Computed properties of CaZrIr2 (P4/mmm)

The starting structure is a calculated one from the Alexandria database (agm003191755).

We optimised the atoms and lattice with plane-wave r2SCAN in our DFT code, keeping the symmetry. For comparison we relaxed it with PBEsol (our DFT code).

Computing times, on virtual CPUs of a shared AMD EPYC server
Method | k-points | One run
r2SCAN (our DFT code) | 11×11×5 | 28 s on 1 CPU
PBEsol (our DFT code) | 11×11×5 | 15 s on 1 CPU
MS0 (VASP) | 11×11×5 | not given
r2SCAN+rVV10 (VASP) | 11×11×5 | not given
HSE06 (our DFT code) | 9×9×4 | 51 s on 2 CPUs
HSEsol (our DFT code) | 9×9×4 | 50 s on 2 CPUs
One run is the wall time to compute the 4-atom cell from scratch, at fixed geometry with those k-points, plus any analysis of its bands, orbitals and charges, which differs between methods.

The plasma energy is the unscreened one, from the bands' slopes on the Fermi surface, which was sampled on a fine grid of its own, and not on the k-mesh. It is not the plasmon's energy, which is shifted by transitions between bands. Among metals that have been measured, Drude fits to optical data mostly come within 10% of such values for simple and noble metals. They are up to about 40% lower for transition metals and their compounds, and lower still for strongly correlated ones. The mean over directions is a root mean square. Spin-orbit coupling can matter with Ir: in tests on metals with 5d elements, it lowered the plasma energy by 5% typically and 17% at most. The resistivity is only the part that phonons cause in a perfect, ordered crystal, by the Boltzmann equation with harmonic phonons and no thermal expansion. In tests, half of 74 compounds measured 1.1 to 2 times r2SCAN's value, or 1.2 to 2.1 times PBEsol's, in part from their defects. A quarter measured more, carbides often several times as much, and a few about a third less than was computed. Spin-orbit coupling is left out, and can matter with Ir: in tests with Ta, W, Re, Ir and Pt, leaving it out put the resistivity 4 to 36% low. The mean over directions is the inverse of the mean conductivity, and is near a polycrystal's value.

Method | Formation energy (eV/atom) | Volume per atom (Å³) | Resistivity from phonons at 300 K (mean over directions), in μΩ cm | Drude plasma energy (mean over directions), in eV
r2SCAN | −0.714 | 18.82 | 4.4 | 5.30
PBEsol | −0.597 | 18.38 | 4.7 | 5.19

It has no band gap in r2SCAN. It has none in HSE06 or HSEsol either.

At 0 K, r2SCAN finds no imaginary vibration in a supercell of 128 atoms.

The crystal is tetragonal (P4/mmm). Its primitive cell in fractional coordinates:
a, b, c = 3.24, 3.24, 7.168 Å; α, β, γ = 90°, 90°, 90°
Ca 0 0 0
Zr 0 0 0.5
Ir 0.5 0.5 0.282
Ir 0.5 0.5 0.718